Relaxed structures: Hf2ZrS4Se2

One point defect at a time was put into a sheet of Hf2ZrS4Se2: S vacancy (site 3 of 4); Se vacancy (next to 1 Hf and 2 Zr). The perfect cell has 27 atoms. Its lattice was held, and the atoms relaxed.

A sheet of Hf2ZrS4Se2, relaxed in r2SCAN:
27
Lattice="-5.5547 9.6198 0 -5.5571 -9.6184 0 0 0 16.0956" pbc="T T F"
Se -5.557 -7.475 6.531
Se -9.26 -1.09 6.528
Se -5.556 -1.091 6.528
Se -1.852 -1.091 6.528
Se -7.408 2.144 6.531
Se -3.704 2.144 6.531
S -7.408 -4.25 6.73
S -3.704 -4.251 6.73
S -5.555 5.368 6.73
Hf -5.556 -3.219 8.142
Hf -7.408 -0.013 8.137
Hf -3.704 -0.013 8.137
Hf -7.407 6.4 8.142
Hf -3.703 6.399 8.142
Hf -5.555 9.606 8.137
Zr -7.409 -6.393 8.151
Zr -3.705 -6.393 8.151
Zr -5.555 3.226 8.151
S -7.408 -2.126 9.536
S -3.704 -2.126 9.536
S -9.26 1.044 9.519
S -5.556 1.043 9.519
S -1.852 1.043 9.519
S -5.555 7.493 9.536
S -5.557 -5.326 9.566
S -7.407 4.293 9.566
S -3.703 4.293 9.566

A sheet of Hf2ZrS4Se2, relaxed in PBEsol:
27
Lattice="-5.4699 9.4657 0 -5.4723 -9.4643 0 0 0 16.0956" pbc="T T F"
Se -5.472 -7.358 6.515
Se -9.119 -1.07 6.513
Se -5.471 -1.07 6.513
Se -1.824 -1.071 6.513
Se -7.295 2.107 6.515
Se -3.647 2.106 6.515
S -7.295 -4.181 6.714
S -3.648 -4.182 6.714
S -5.47 5.283 6.714
Hf -5.471 -3.168 8.142
Hf -7.295 -0.011 8.142
Hf -3.647 -0.012 8.142
Hf -7.294 6.298 8.142
Hf -3.647 6.297 8.142
Hf -5.47 9.453 8.142
Zr -7.296 -6.291 8.15
Zr -3.648 -6.292 8.15
Zr -5.471 3.174 8.15
S -9.118 1.031 9.535
S -5.471 1.03 9.535
S -1.824 1.03 9.535
S -5.472 -5.244 9.575
S -7.295 -2.093 9.553
S -3.648 -2.094 9.553
S -7.294 4.221 9.575
S -3.647 4.22 9.575
S -5.47 7.371 9.553

A sheet of Hf2ZrS4Se2, relaxed in r2SCAN+D3(BJ)-ATM:
27
Lattice="-5.5359 9.5868 0 -5.5383 -9.5854 0 0 0 16.0956" pbc="T T F"
Se -5.538 -7.45 6.527
Se -9.229 -1.087 6.525
Se -5.537 -1.087 6.525
Se -1.846 -1.087 6.525
Se -7.383 2.137 6.527
Se -3.691 2.136 6.527
S -7.383 -4.236 6.726
S -3.692 -4.237 6.726
S -5.536 5.35 6.726
Hf -5.538 -3.208 8.141
Hf -7.383 -0.012 8.136
Hf -3.691 -0.013 8.136
Hf -7.382 6.378 8.141
Hf -3.691 6.378 8.141
Hf -5.536 9.574 8.136
Zr -7.384 -6.371 8.151
Zr -3.692 -6.371 8.151
Zr -5.537 3.215 8.151
S -7.383 -2.119 9.539
S -3.692 -2.119 9.539
S -9.228 1.04 9.523
S -5.537 1.04 9.523
S -1.846 1.039 9.523
S -5.536 7.467 9.539
S -5.538 -5.308 9.57
S -7.382 4.279 9.57
S -3.691 4.278 9.57

A neutral S vacancy (site 3 of 4) in a sheet of Hf2ZrS4Se2, 27-atom cell, spin-polarized, relaxed in r2SCAN:
26
Lattice="-5.5547 9.6198 0 -5.5571 -9.6184 0 0 0 16.0956" pbc="T T F"
Se -9.26 -1.097 6.449
Se -5.51 -7.413 6.515
Se -5.544 -1.181 6.532
Se -1.864 -1.182 6.532
Se -3.704 2.137 6.495
Se -7.454 2.207 6.515
S -7.347 -4.222 6.73
S -5.617 5.397 6.73
Hf -5.558 -9.606 8.013
Hf -7.407 0.013 8.013
Hf -3.703 6.365 8.048
Hf -3.704 0.025 8.114
Zr -5.534 3.219 8.148
Zr -1.873 3.219 8.148
Hf -5.795 -3.089 8.343
Zr -9.259 2.961 8.317
Hf -7.168 6.53 8.343
S -3.704 -2.21 9.449
S -5.488 -5.281 9.503
S -5.567 1.019 9.498
S -1.841 1.018 9.498
S -7.476 4.338 9.503
S -7.52 -2.062 9.607
S -9.26 0.916 9.581
S -3.703 4.313 9.583
S -5.443 7.557 9.607

A neutral S vacancy (site 3 of 4) in a sheet of Hf2ZrS4Se2, 27-atom cell, spin-polarized, relaxed in PBEsol:
26
Lattice="-5.4699 9.4657 0 -5.4723 -9.4643 0 0 0 16.0956" pbc="T T F"
Se -9.119 -1.079 6.419
Se -5.422 -7.284 6.505
Se -5.452 -1.165 6.515
Se -1.843 -1.166 6.515
Se -3.647 2.104 6.49
Se -7.344 2.182 6.505
S -7.223 -4.162 6.71
S -5.542 5.302 6.71
Hf -5.473 -9.454 8.007
Hf -7.294 0.011 8.007
Hf -3.647 6.262 8.031
Hf -3.647 0.023 8.127
Zr -5.451 3.167 8.156
Zr -1.843 3.167 8.156
Hf -5.699 -3.044 8.336
Zr -9.118 2.925 8.321
Hf -7.066 6.421 8.336
S -5.41 -5.203 9.533
S -3.648 -2.17 9.479
S -5.489 1.004 9.515
S -1.806 1.004 9.515
S -7.356 4.262 9.533
S -7.417 -2.026 9.606
S -9.118 0.898 9.589
S -3.647 4.249 9.592
S -5.348 7.439 9.606

A neutral S vacancy (site 3 of 4) in a sheet of Hf2ZrS4Se2, 27-atom cell, spin-polarized, relaxed in r2SCAN+D3(BJ)-ATM:
26
Lattice="-5.5359 9.5868 0 -5.5383 -9.5854 0 0 0 16.0956" pbc="T T F"
Se -9.229 -1.093 6.442
Se -5.491 -7.383 6.512
Se -5.522 -1.179 6.528
Se -1.861 -1.18 6.528
Se -3.691 2.13 6.494
Se -7.429 2.204 6.512
S -7.318 -4.21 6.725
S -5.601 5.376 6.725
Hf -5.54 -9.573 8.01
Hf -7.381 0.013 8.01
Hf -3.691 6.343 8.044
Hf -3.691 0.024 8.115
Zr -5.516 3.208 8.149
Zr -1.866 3.208 8.149
Hf -5.771 -3.081 8.343
Zr -9.228 2.958 8.317
Hf -7.148 6.505 8.343
S -5.472 -5.265 9.514
S -3.692 -2.201 9.458
S -5.55 1.014 9.502
S -1.833 1.014 9.502
S -7.448 4.321 9.514
S -7.495 -2.055 9.605
S -9.228 0.914 9.579
S -3.691 4.299 9.585
S -5.424 7.531 9.605

A neutral Se vacancy (next to 1 Hf and 2 Zr) in a sheet of Hf2ZrS4Se2, 27-atom cell, spin-polarized, relaxed in r2SCAN:
26
Lattice="-5.5547 9.6198 0 -5.5571 -9.6184 0 0 0 16.0956" pbc="T T F"
Se -5.556 -1.108 6.499
Se -9.344 -1.033 6.545
Se -1.768 -1.034 6.545
Se -7.49 2.142 6.49
Se -3.621 2.142 6.49
S -7.423 -4.312 6.722
S -3.69 -4.312 6.722
S -5.555 5.397 6.66
Hf -5.556 -3.244 8.141
Hf -1.866 -3.229 8.052
Hf -7.386 0.01 8.103
Hf -3.726 0.01 8.103
Zr -5.555 3.246 8.073
Hf -3.69 6.39 8.052
Zr -8.97 3.336 8.324
Zr -2.141 3.335 8.324
Hf -5.555 9.364 8.346
S -5.557 -5.451 9.433
S -7.408 -2.131 9.494
S -3.704 -2.132 9.494
S -5.556 1.037 9.493
S -9.301 1.067 9.467
S -1.81 1.066 9.467
S -5.555 7.371 9.623
S -7.3 4.402 9.68
S -3.81 4.401 9.68

A neutral Se vacancy (next to 1 Hf and 2 Zr) in a sheet of Hf2ZrS4Se2, 27-atom cell, spin-polarized, relaxed in PBEsol:
26
Lattice="-5.4699 9.4657 0 -5.4723 -9.4643 0 0 0 16.0956" pbc="T T F"
Se -5.471 -1.089 6.491
Se -9.2 -1.009 6.522
Se -1.743 -1.01 6.522
Se -7.38 2.113 6.484
Se -3.562 2.112 6.484
S -5.47 5.301 6.622
S -7.298 -4.255 6.711
S -3.646 -4.255 6.711
Hf -7.303 6.289 8.037
Hf -3.638 6.289 8.037
Hf -5.471 -3.187 8.148
Hf -7.275 0.006 8.116
Hf -3.668 0.005 8.116
Zr -5.471 3.198 8.056
Zr -8.847 3.283 8.33
Zr -2.094 3.282 8.33
Hf -5.47 9.223 8.334
S -5.472 -5.362 9.469
S -7.305 -2.1 9.516
S -3.638 -2.1 9.516
S -5.471 1.036 9.508
S -1.783 1.05 9.492
S -9.159 1.051 9.492
S -5.47 7.244 9.621
S -7.174 4.327 9.679
S -3.767 4.326 9.679

A neutral Se vacancy (next to 1 Hf and 2 Zr) in a sheet of Hf2ZrS4Se2, 27-atom cell, spin-polarized, relaxed in r2SCAN+D3(BJ)-ATM:
26
Lattice="-5.5359 9.5868 0 -5.5383 -9.5854 0 0 0 16.0956" pbc="T T F"
Se -5.537 -1.105 6.497
Se -9.313 -1.026 6.541
Se -1.761 -1.027 6.541
Se -7.468 2.134 6.487
Se -3.606 2.134 6.487
S -7.395 -4.299 6.718
S -3.68 -4.3 6.718
S -5.536 5.377 6.654
Hf -1.86 -3.217 8.048
Hf -3.677 6.369 8.048
Hf -5.538 -3.232 8.141
Hf -7.362 0.011 8.104
Hf -3.713 0.01 8.104
Zr -5.537 3.234 8.07
Zr -8.944 3.323 8.324
Zr -2.129 3.322 8.324
Hf -5.536 9.337 8.345
S -5.538 -5.431 9.442
S -7.384 -2.125 9.498
S -3.69 -2.125 9.498
S -5.537 1.035 9.497
S -9.268 1.062 9.476
S -1.806 1.061 9.476
S -5.536 7.345 9.622
S -7.275 4.386 9.68
S -3.798 4.386 9.68
